Crystal record: WMoS6 (Pmma)

WMoS6 was modelled from WMoO6 (Pmma; itself made from WO3 by substitution) by replacing O by S.

VASP relaxed the cell in PBE, with PBE PAW potentials (S, Mo_sv, W_sv), a 520 eV cutoff, Gaussian smearing of 0.1 eV. That geometry also served for r2SCAN (VASP). A copy was also relaxed with the machine-learned potential PET-OMAD-S.

Computing times, on virtual CPUs of a shared server
Method | k-points | One run
PBE (VASP) | 4×4×6 | 4.4 min on 8 CPUs
r2SCAN (VASP) | 4×4×6 | 4.6 min on 16 CPUs
PET-OMAD-S | n/a | under 1 s on 1 CPU
One run is the wall time to compute the 16-atom cell from scratch, at fixed geometry with those k-points, plus any analysis of its bands, orbitals and charges, which differs between methods.

The cell's proportions changed by 35% as it relaxed. A machine-learned potential finds that this structure, once disturbed, distorts and gains at least 204 meV per atom. The density of states is a broadened average over interpolated bands, and can be 20% or more from the value at the Fermi level itself. The formation energy's elemental references include the S8 molecule.

Property | Method and value
Formation energy (eV/atom) | PBE gives −0.091
Volume per atom (Å³) | PBE gives 32.85, PET-OMAD-S gives 28.41
Density of states within 0.4 eV of E_F (states/eV per atom) | PBE gives 0.28, r2SCAN gives 0.24

It has no band gap in PBE, and the states at the Fermi level are mainly S p and Mo d.

At 0 K, PET-OMAD-S finds it unstable, with imaginary vibration at the zone centre (down to 95i cm⁻¹).

{"space_group": "Pmma (No. 51)", "abc_angstrom": [8.975, 8.979, 6.521], "angles": [90, 90, 90], "sites": [["S", "2e", 0.25, 0, 0.4167], ["S", "2f", 0.25, 0.5, 0.5806], ["S", "4k", 0.75, 0.2509, 0.0001], ["S", "2b", 0, 0.5, 0], ["S", "2a", 0, 0, 0], ["Mo", "2e", 0.25, 0, 0.0928], ["W", "2f", 0.75, 0.5, 0.093]]}